Relaxed structures: PtNi2Cu3Al6

The amount of In in PtNi2Cu3Al6 was varied, by putting it in place of one Al atom (next to 6 Al, 2 Cu, 4 Ni and 2 Pt) in cells of 48, 24 and 12 atoms. In each cell the atoms and the lattice relaxed.

PtNi2Cu3Al6 (I4mm), relaxed in r2SCAN:
{"group": "I4mm", "cell": {"a": 4.179, "c": 17.548}, "sites": [["Al", "4b", 0, 0.5, 0.0858], ["Al", "4b", 0, 0.5, 0.2477], ["Al", "4b", 0, 0.5, 0.4164], ["Cu", "2a", 0, 0, 0.0028], ["Cu", "2a", 0, 0, 0.167], ["Cu", "2a", 0, 0, 0.5008], ["Ni", "2a", 0, 0, 0.3337], ["Ni", "2a", 0, 0, 0.6636], ["Pt", "2a", 0, 0, 0.8324]]}

PtNi2Cu3Al6 (I4mm), relaxed in HSE12s:
{"group": "I4mm", "cell": {"a": 4.196, "c": 17.598}, "sites": [["Al", "4b", 0, 0.5, 0.0869], ["Al", "4b", 0, 0.5, 0.2487], ["Al", "4b", 0, 0.5, 0.4144], ["Cu", "2a", 0, 0, 0.0021], ["Cu", "2a", 0, 0, 0.1676], ["Cu", "2a", 0, 0, 0.5007], ["Ni", "2a", 0, 0, 0.3333], ["Ni", "2a", 0, 0, 0.6638], ["Pt", "2a", 0, 0, 0.8325]]}

PtNi2Cu3Al6 (I4mm), relaxed in HSE06:
{"group": "I4mm", "cell": {"a": 4.201, "c": 17.578}, "sites": [["Al", "4b", 0, 0.5, 0.0865], ["Al", "4b", 0, 0.5, 0.2485], ["Al", "4b", 0, 0.5, 0.415], ["Cu", "2a", 0, 0, 0.0022], ["Cu", "2a", 0, 0, 0.1675], ["Cu", "2a", 0, 0, 0.5007], ["Ni", "2a", 0, 0, 0.3335], ["Ni", "2a", 0, 0, 0.6638], ["Pt", "2a", 0, 0, 0.8324]]}

In substituting for Al (next to 6 Al, 2 Cu, 4 Ni and 2 Pt) in PtNi2Cu3Al6 (I4mm), 4.17% In, relaxed in PBEsol:
48
Lattice="-8.3812 -0.0456 -0.0025 -0.0455 -8.3677 0.0022 2.0865 -2.0828 8.8259" pbc="T T T"
Cu -6.269 -2.108 0.002
Al -2.14 -8.379 1.414
Al -6.308 -4.217 1.445
Al -6.33 -8.403 1.484
Al -4.212 -6.28 1.453
Al -0.043 -6.259 1.479
Al -2.116 -4.194 1.49
Al -4.195 -2.132 1.49
Al -0.025 -2.113 1.456
Ni -6.309 -6.248 2.839
Pt -4.153 -8.381 2.881
Pt -0.126 -8.374 2.877
Ni -2.133 -6.274 2.943
Ni -6.31 -2.192 2.851
Ni -2.102 -2.117 2.948
Pt -4.208 -4.212 2.975
Pt -0.026 -4.182 2.977
Al -2.139 -8.38 4.446
Al -4.209 -6.301 4.449
Al -0.05 -6.278 4.45
Al -6.307 -4.222 4.428
Al -0.024 -2.09 4.449
In -6.331 -8.402 4.501
Al -2.117 -4.197 4.472
Al -4.184 -2.115 4.454
Cu -2.141 -6.331 5.88
Cu -6.3 -6.206 5.94
Ni -4.261 -4.219 5.935
Ni 0.027 -4.171 5.937
Cu -6.308 -2.234 5.937
Cu -2.093 -2.064 5.878
Ni -4.134 -8.378 6.01
Ni -0.147 -8.388 6.008
Al -6.326 -8.407 7.333
Al -4.211 -6.291 7.334
Al -0.039 -6.271 7.284
Al -2.121 -4.196 7.271
Al -4.191 -2.123 7.301
Al -0.019 -2.102 7.334
Al -2.141 -8.384 7.374
Al -6.305 -4.218 7.373
Cu -6.313 -10.479 8.776
Cu -4.25 -8.408 8.823
Cu -0.026 -8.332 8.798
Cu -2.096 -6.252 8.77
Cu 2.037 -6.286 8.759
Cu -0.056 -4.22 8.801
Cu -2.128 -2.147 8.785

In substituting for Al (next to 6 Al, 2 Cu, 4 Ni and 2 Pt) in PtNi2Cu3Al6 (I4mm), 4.17% In, relaxed in r2SCAN:
48
Lattice="-8.377 -0.0384 -0.0024 -0.0382 -8.3657 0.002 2.0871 -2.0839 8.8618" pbc="T T T"
Cu -6.273 -2.109 0.001
Al -2.132 -8.375 1.427
Al -6.319 -8.394 1.483
Al -4.207 -6.277 1.465
Al -0.038 -6.258 1.481
Al -6.301 -4.209 1.458
Al -2.111 -4.191 1.492
Al -4.192 -2.128 1.491
Al -0.022 -2.112 1.467
Pt -4.145 -8.379 2.893
Pt -0.117 -8.371 2.888
Ni -6.304 -6.242 2.853
Ni -6.301 -2.182 2.865
Ni -2.125 -6.269 2.954
Pt -4.2 -4.206 2.985
Pt -0.024 -4.182 2.986
Ni -2.1 -2.117 2.959
Al -6.301 -4.215 4.447
In -6.321 -8.394 4.519
Al -2.131 -8.376 4.466
Al -4.198 -6.293 4.467
Al -0.047 -6.274 4.468
Al -2.113 -4.195 4.489
Al -4.177 -2.113 4.471
Al -0.025 -2.093 4.467
Cu -2.13 -6.322 5.905
Cu -2.092 -2.069 5.903
Ni -4.131 -8.375 6.035
Ni -0.135 -8.38 6.034
Cu -6.295 -6.204 5.962
Ni -4.249 -4.211 5.961
Ni 0.022 -4.173 5.963
Cu -6.298 -2.222 5.959
Al -0.033 -6.268 7.32
Al -2.116 -4.195 7.308
Al -4.186 -2.118 7.336
Al -6.318 -8.399 7.37
Al -2.134 -8.38 7.393
Al -4.203 -6.285 7.357
Al -6.3 -4.213 7.392
Al -0.015 -2.1 7.357
Cu -0.029 -8.337 8.836
Cu -2.097 -6.259 8.806
Cu 2.051 -6.278 8.796
Cu -0.045 -4.21 8.839
Cu -6.27 -2.115 8.809
Cu -2.116 -2.136 8.818
Cu -4.235 -8.393 8.859

In substituting for Al (next to 6 Al, 2 Cu, 4 Ni and 2 Pt) in PtNi2Cu3Al6 (I4mm), 4.17% In, relaxed in HSE06:
48
Lattice="-8.4206 -0.031 -0.0034 -0.0309 -8.4076 0.0027 2.1009 -2.097 8.881" pbc="T T T"
Cu -6.348 -6.334 0
Cu -6.302 -2.114 0.004
Al -6.343 -8.432 1.514
Al -2.135 -8.414 1.456
Al -4.221 -6.304 1.495
Al -0.033 -6.288 1.511
Al -6.33 -4.224 1.487
Al -2.118 -4.209 1.528
Al -4.212 -2.136 1.524
Al -0.022 -2.125 1.497
Ni -6.329 -6.266 2.846
Pt -4.16 -8.416 2.897
Pt -0.108 -8.413 2.89
Ni -6.336 -2.192 2.863
Ni -2.13 -6.3 2.971
Pt -4.221 -4.223 2.993
Pt -0.018 -4.204 2.996
Ni -2.11 -2.123 2.977
Al -6.33 -4.232 4.442
In -6.346 -8.431 4.52
Al -2.133 -8.417 4.458
Al -4.214 -6.322 4.459
Al -0.039 -6.307 4.46
Al -2.12 -4.214 4.481
Al -4.198 -2.119 4.466
Al -0.022 -2.102 4.46
Cu -2.136 -6.355 5.906
Cu -2.099 -2.076 5.905
Ni -4.14 -8.412 6.05
Ni -0.133 -8.424 6.048
Cu -6.319 -6.232 5.97
Ni -4.274 -4.23 5.971
Ni 0.036 -4.191 5.973
Cu -6.33 -2.228 5.967
Al -0.029 -6.299 7.317
Al -2.122 -4.215 7.307
Al -4.203 -2.126 7.338
Al -6.343 -8.437 7.376
Al -2.137 -8.421 7.397
Al -4.217 -6.312 7.361
Al -6.328 -4.23 7.397
Al -0.014 -2.11 7.362
Cu -2.097 -6.288 8.834
Cu 2.063 -6.312 8.82
Cu -6.299 -2.123 8.834
Cu -2.123 -2.149 8.847
Cu -0.022 -8.373 8.856
Cu -0.041 -4.235 8.858

In substituting for Al (next to 6 Al, 2 Cu, 4 Ni and 2 Pt) in PtNi2Cu3Al6 (I4mm), 8.33% In, relaxed in PBEsol:
24
Lattice="4.2574 4.2438 0 4.1852 -4.1713 0 -2.0926 2.0856 -8.8109" pbc="T T T"
Al 4.239 2.14 -7.418
Al 2.147 4.226 -7.378
Al 2.111 0.018 -7.32
Al 0.018 2.104 -7.315
Ni 4.242 0.092 -5.957
Ni 4.237 4.188 -5.957
Pt 2.208 2.137 -5.925
Pt 6.27 2.143 -5.925
Al 2.111 0.018 -4.375
Al 6.332 0.054 -4.374
Al 4.239 2.14 -4.395
In 4.203 -2.068 -4.301
Cu 4.245 0.17 -2.887
Cu 4.233 4.11 -2.887
Ni 2.268 2.148 -2.826
Ni 6.211 2.132 -2.826
Al 4.203 -2.068 -1.507
Al 2.111 0.018 -1.546
Al 6.332 0.054 -1.472
Al 4.239 2.14 -1.399
Cu 2.136 -2.038 -0.011
Cu 0.049 0.05 -0.048
Cu 4.172 -0.014 -0.048
Cu 2.085 2.074 -0.011

In substituting for Al (next to 6 Al, 2 Cu, 4 Ni and 2 Pt) in PtNi2Cu3Al6 (I4mm), 8.33% In, relaxed in r2SCAN:
24
Lattice="4.2525 4.2408 0 4.1892 -4.1772 0 -2.0946 2.0886 -8.8432" pbc="T T T"
Al 2.11 0.016 -7.353
Al 0.016 2.105 -7.352
Al 4.237 2.136 -7.437
Al 2.142 4.225 -7.4
Ni 4.238 0.084 -5.978
Ni 4.235 4.189 -5.978
Pt 2.203 2.134 -5.948
Pt 6.27 2.139 -5.948
Al 2.11 0.016 -4.391
Al 6.331 0.048 -4.391
Al 4.237 2.136 -4.409
In 4.205 -2.073 -4.317
Cu 4.241 0.158 -2.898
Cu 4.232 4.114 -2.898
Ni 2.256 2.143 -2.834
Ni 6.217 2.13 -2.834
Al 4.205 -2.073 -1.503
Al 2.11 0.016 -1.543
Al 6.331 0.048 -1.484
Al 4.237 2.136 -1.417
Cu 2.128 -2.051 -0.01
Cu 0.039 0.039 -0.05
Cu 4.182 -0.007 -0.05
Cu 2.092 2.082 -0.01

In substituting for Al (next to 6 Al, 2 Cu, 4 Ni and 2 Pt) in PtNi2Cu3Al6 (I4mm), 8.33% In, relaxed in HSE06:
24
Lattice="4.281 4.2677 0 4.2051 -4.1914 0 -2.1025 2.0957 -8.8566" pbc="T T T"
Al 4.262 2.153 -7.426
Al 2.16 4.249 -7.388
Al 2.122 0.019 -7.336
Al 0.019 2.115 -7.331
Ni 4.264 0.099 -5.988
Pt 2.222 2.147 -5.956
Pt 6.302 2.158 -5.956
Ni 4.26 4.207 -5.988
Al 2.122 0.019 -4.414
Al 6.365 0.057 -4.414
Al 4.262 2.153 -4.428
In 4.224 -2.077 -4.334
Cu 4.264 0.162 -2.912
Cu 4.26 4.143 -2.912
Ni 6.246 2.148 -2.843
Ni 2.278 2.158 -2.843
Al 2.122 0.019 -1.562
Al 4.224 -2.077 -1.514
Al 6.365 0.057 -1.497
Al 4.262 2.153 -1.432
Cu 2.137 -2.053 -0.008
Cu 0.043 0.041 -0.039
Cu 4.2 -0.003 -0.039
Cu 2.106 2.091 -0.008

In substituting for Al (next to 6 Al, 2 Cu, 4 Ni and 2 Pt) in PtNi2Cu3Al6 (I4mm), 16.7% In, relaxed in PBEsol:
12
Lattice="-4.2216 0.0001 0 -0.0001 4.2046 0 2.1107 2.1023 -9.0096" pbc="T T T"
Al 0 2.102 -7.564
Al -2.111 4.205 -7.55
Ni 0 4.205 -6.189
Pt -2.111 2.102 -6.145
Al -2.111 4.205 -4.495
In 0 2.102 -4.428
Cu 0 4.205 -2.856
Ni -2.111 2.102 -2.789
Al 0 2.102 -1.459
Al -2.111 4.205 -1.506
Cu 0 4.205 -0.056
Cu -2.111 2.102 -0.011

In substituting for Al (next to 6 Al, 2 Cu, 4 Ni and 2 Pt) in PtNi2Cu3Al6 (I4mm), 16.7% In, relaxed in r2SCAN:
12
Lattice="-4.2231 0 0 0 4.2082 0 2.1116 2.1041 -9.0439" pbc="T T T"
Al 0 2.104 -7.594
Al -2.112 4.208 -7.578
Pt -2.112 2.104 -6.172
Ni 0 4.208 -6.212
Al -2.112 4.208 -4.512
In 0 2.104 -4.445
Cu 0 4.208 -2.867
Ni -2.112 2.104 -2.798
Al 0 2.104 -1.464
Al -2.112 4.208 -1.512
Cu 0 4.208 -0.057
Cu -2.112 2.104 -0.01

In substituting for Al (next to 6 Al, 2 Cu, 4 Ni and 2 Pt) in PtNi2Cu3Al6 (I4mm), 16.7% In, relaxed in HSE12s:
12
Lattice="-4.2468 0 0 0 4.2341 0 2.1234 2.117 -9.0373" pbc="T T T"
Al 0 2.117 -7.545
Al -2.123 4.234 -7.532
Pt -2.123 2.117 -6.163
Ni 0 4.234 -6.203
In 0 2.117 -4.454
Al -2.123 4.234 -4.541
Cu 0 4.234 -2.888
Ni -2.123 2.117 -2.798
Al 0 2.117 -1.48
Al -2.123 4.234 -1.532
Cu -2.123 2.117 -0.007
Cu 0 4.234 -0.043

In substituting for Al (next to 6 Al, 2 Cu, 4 Ni and 2 Pt) in PtNi2Cu3Al6 (I4mm), 16.7% In, relaxed in HSE06:
12
Lattice="-4.2451 0 0 0 4.2312 0 2.1226 2.1156 -9.0573" pbc="T T T"
Al 0 2.116 -7.574
Al -2.123 4.231 -7.561
Pt -2.123 2.116 -6.178
Ni 0 4.231 -6.223
In 0 2.116 -4.461
Al -2.123 4.231 -4.542
Cu 0 4.231 -2.886
Ni -2.123 2.116 -2.802
Al 0 2.116 -1.478
Al -2.123 4.231 -1.528
Cu -2.123 2.116 -0.007
Cu 0 4.231 -0.047
